Relaxed structures: SnS

Biaxial strain was applied to SnS in the (001) plane. Positive strain is tensile. The atoms and the rest of the lattice relaxed, so that the only stress is the imposed one.

SnS (Cmc21), -1.5% biaxial strain in the (001) plane, relaxed in r2SCAN+rVV10 (VASP):
{"group": "Cmc2_1", "cell": {"a": 3.921, "b": 11.303, "c": 4.407}, "sites": [["S", "4a", 0, 0.3462, 0.5977], ["Sn", "4a", 0, 0.1194, 0.4896]]}

SnS (Cmc21), -1.5% biaxial strain in the (001) plane, relaxed in rev-vdW-DF2 (Quantum ESPRESSO):
{"group": "Cmc2_1", "cell": {"a": 3.996, "b": 11.332, "c": 4.299}, "sites": [["S", "4a", 0, 0.352, 0.5822], ["Sn", "4a", 0, 0.122, 0.5051]]}

SnS (Cmc21), -3% biaxial strain in the (001) plane, relaxed in r2SCAN+rVV10 (VASP):
{"group": "Cmc2_1", "cell": {"a": 3.861, "b": 11.131, "c": 4.499}, "sites": [["S", "4a", 0, 0.3473, 0.6006], ["Sn", "4a", 0, 0.1179, 0.4867]]}

SnS (Cmc21), -3% biaxial strain in the (001) plane, relaxed in rev-vdW-DF2 (Quantum ESPRESSO):
{"group": "Cmc2_1", "cell": {"a": 3.936, "b": 11.159, "c": 4.38}, "sites": [["S", "4a", 0, 0.3534, 0.5852], ["Sn", "4a", 0, 0.1206, 0.5021]]}

SnS (Cmc21), -4.5% biaxial strain in the (001) plane, relaxed in r2SCAN+rVV10 (VASP):
{"group": "Cmc2_1", "cell": {"a": 3.801, "b": 10.958, "c": 4.605}, "sites": [["S", "4a", 0, 0.3484, 0.6036], ["Sn", "4a", 0, 0.1166, 0.4837]]}

SnS (Cmc21), -4.5% biaxial strain in the (001) plane, relaxed in rev-vdW-DF2 (Quantum ESPRESSO):
{"group": "Cmc2_1", "cell": {"a": 3.875, "b": 10.986, "c": 4.48}, "sites": [["S", "4a", 0, 0.3548, 0.5891], ["Sn", "4a", 0, 0.1193, 0.4982]]}

SnS (Cmc21), -4.5% biaxial strain in the (001) plane, other dimensions held, relaxed in r2SCAN+rVV10 (VASP):
{"group": "Cmc2_1", "cell": {"a": 3.801, "b": 10.958, "c": 4.325}, "sites": [["S", "4a", 0, 0.349, 0.5899], ["Sn", "4a", 0, 0.1158, 0.4974]]}

SnS (Cmc21), -4.5% biaxial strain in the (001) plane, other dimensions held, relaxed in rev-vdW-DF2 (Quantum ESPRESSO):
{"group": "Cmc2_1", "cell": {"a": 3.875, "b": 10.986, "c": 4.228}, "sites": [["S", "4a", 0, 0.3552, 0.5719], ["Sn", "4a", 0, 0.119, 0.5154]]}
